Relaxed structures: Sr3CoZnO6

In Sr3CoZnO6, the spins of the Co atoms were started parallel, alternating in sign from one plane of Co to the next, or absent. The atoms, the lattice and the sizes of the moments relaxed in each state.

Sr3CoZnO6 (R-3c), spins ferromagnetic, relaxed in r2SCAN (VASP):
{"group": "R-3c", "cell": {"a": 9.516, "c": 10.837}, "sites": [["Co", "6b", 0, 0, 0], ["O", "36f", 0.0195, 0.1674, 0.3924], ["Sr", "18e", 0, 0.3652, 0.25], ["Zn", "6a", 0, 0, 0.25]]}

Sr3CoZnO6 (R-3c), spins ferromagnetic, relaxed in PBEsol (VASP):
{"group": "R-3c", "cell": {"a": 9.437, "c": 10.825}, "sites": [["Co", "6b", 0, 0, 0], ["O", "36f", 0.0189, 0.1677, 0.3928], ["Sr", "18e", 0, 0.3645, 0.25], ["Zn", "6a", 0, 0, 0.25]]}

Sr3CoZnO6 (R-3c), spins alternating (0001) planes, relaxed in r2SCAN (VASP):
{"group": "R-3c", "cell": {"a": 9.516, "c": 10.846}, "sites": [["Co", "6b", 0, 0, 0], ["O", "36f", 0.0197, 0.1675, 0.3924], ["Sr", "18e", 0, 0.3652, 0.25], ["Zn", "6a", 0, 0, 0.25]]}

Sr3CoZnO6 (R-3c), spins alternating (0001) planes, relaxed in PBEsol (VASP):
{"group": "R-3c", "cell": {"a": 9.435, "c": 10.833}, "sites": [["Co", "6b", 0, 0, 0], ["O", "36f", 0.0191, 0.1679, 0.3927], ["Sr", "18e", 0, 0.3646, 0.25], ["Zn", "6a", 0, 0, 0.25]]}

Sr3CoZnO6 (R-3c), no spin, relaxed in r2SCAN (VASP):
{"group": "R-3c", "cell": {"a": 9.513, "c": 10.819}, "sites": [["Co", "6b", 0, 0, 0], ["O", "36f", 0.0192, 0.1673, 0.3918], ["Sr", "18e", 0, 0.3656, 0.25], ["Zn", "6a", 0, 0, 0.25]]}

Sr3CoZnO6 (R-3c), no spin, relaxed in PBEsol (VASP):
{"group": "R-3c", "cell": {"a": 9.434, "c": 10.816}, "sites": [["Co", "6b", 0, 0, 0], ["O", "36f", 0.0187, 0.1677, 0.3925], ["Sr", "18e", 0, 0.3647, 0.25], ["Zn", "6a", 0, 0, 0.25]]}
